Monoclinic ScCuSeS from first principles

ScCuSeS was modelled from ScCuSe2 (P3m1) by replacing 50% of the Se by S in an ordered pattern.

Our DFT code relaxed the cell in HSE06, with our DFT code's soft PAW datasets, plane waves to 420 eV, Gaussian smearing of 0.02 eV, and energies, forces and stresses corrected to twice the k-points along each axis by r2SCAN's change. A copy was also relaxed with r2SCAN (our DFT code) and the machine-learned potential MACE-MPA-0.

Computing times, on virtual CPUs of a shared Intel Xeon server
Method | k-points | One run
HSE06 (our DFT code) | 3×3×3 | 1.8 min on 2 CPUs
r2SCAN (our DFT code) | 4×5×5 | 2.4 min on 1 CPU
r2SCAN+D3(BJ)-ATM (our DFT code) | 4×5×5 | 2.2 min on 1 CPU
RS-DDH (our DFT code) | 2×3×3 | 2.3 min on 1 CPU
MACE-MPA-0 | n/a | under 1 s on 1 CPU
One run is the wall time to compute the 12-atom cell from scratch, at fixed geometry with those k-points, plus any analysis of its bands, orbitals and charges, which differs between methods. One run of RS-DDH (our DFT code) leaves out the run for its permittivity. Semilocal runs correct the energies, forces and stresses of HSE06 (our DFT code) for a coarse k-mesh, and a single run's time leaves them out.

The formation energy's elemental references include the S8 molecule. The HSE06 k-mesh is coarse, which can put its gap about 0.05 eV off.

The crystal is monoclinic, Cm (No. 8), with a = 6.619 Å, b = 11.457 Å, c = 6.237 Å, β = 90.1°. Its sites are Sc 4b (0.005, 0.3350, 0.392), 2a (0.990, 0, 0.390); Cu 4b (0.155, 0.1771, 0.007), 2a (0.689, 0, 0.973); Se 4b (0.167, 0.1661, 0.622), 2a (0.336, 0, 0.129); S 2a (0.667, 0, 0.606), 4b (0.331, 0.3348, 0.148).

Band gap (eV): HSE06 gives 1.81, r2SCAN gives 0.98
Formation energy (eV/atom): HSE06 gives −1.415, r2SCAN gives −1.403, MACE-MPA-0 gives −1.196
Volume per atom (Å³): HSE06 gives 19.71, r2SCAN gives 19.39, MACE-MPA-0 gives 19.75
Bulk modulus (GPa): HSE06 gives 76, r2SCAN gives 83, MACE-MPA-0 gives 73
Harmonic-mean hole mass (m_e): r2SCAN gives 0.43

In HSE06 the gap is indirect. VdW-DF2 in the program VASP disagrees on the volume per atom, giving 21.48 Å³.

At 0 K, PBEsol in our DFT code finds no imaginary vibration at the zone centre. Its HSE06 energy of mixing from ScCuSe2 and ScCuS2 in the P3m1 structure is +6 meV/atom.